Crystal record: GaAl4Sb5 (I-4)

GaAl4Sb5 was modelled from GaAl4P5 (I-4; itself made from AlP by substitution) by replacing P by Sb.

The geometry is from PBE (VASP, 450 eV cutoff) under symmetry constraints. Single-point runs followed with the hybrid HSE06@PBE (GPAW). Values from the machine-learned potential PET-OMAD-S+D3(BJ) follow a separate relaxation.

Computing times, on virtual CPUs of a shared server
Method | k-points | One run
PBE (VASP) | 6×6×6 | not given
r2SCAN+D3(BJ) (VASP) | 6×6×6 | not given
HSE06@PBE (GPAW) | 3×3×3 | 2.8 min on 4 CPUs
PET-OMAD-S+D3(BJ) | n/a | under 1 s on 1 CPU
One run is the wall time to compute the 10-atom cell from scratch, at fixed geometry with those k-points, plus any analysis of its bands, orbitals and charges, which differs between methods.

Property | Method and value
Band gap (eV) | PBE gives 0.94, HSE06@PBE gives 1.54
Formation energy (eV/atom) | PBE gives −0.165, PET-OMAD-S+D3(BJ) gives −0.035
Volume per atom (Å³) | PBE gives 30.21, PET-OMAD-S+D3(BJ) gives 28.07
Bulk modulus (GPa) | PET-OMAD-S+D3(BJ) gives 56
Harmonic-mean electron mass (m_e) | PBE gives 0.061
Harmonic-mean hole mass (m_e) | PBE gives 0.13

In PBE the gap is direct; the valence edge is mainly Sb p; the conduction edge is mainly Sb s and Al s.

At 0 K, PET-OMAD-S+D3(BJ) finds no imaginary vibration in a supercell of 80 atoms.

The crystal is tetragonal (I-4). Its primitive cell in extended XYZ format, in Å:
10
Lattice="4.9246 -4.9246 -3.1146 -4.9246 4.9246 -3.1146 4.9246 4.9246 3.1146" pbc="T T T"
Al 5.91 1.972 0.001
Al -0.985 2.953 -3.113
Al 2.953 0.985 -3.116
Al 1.972 3.94 -0.001
Sb 3.941 2.956 -1.561
Sb 2.956 5.908 1.561
Sb 1.968 -0.984 -1.554
Sb 0.984 1.968 -4.675
Sb 0 4.925 -1.557
Ga 0 0 0

Al has 4 Sb at 2.70 Å; Ga has 4 Sb at 2.69 Å.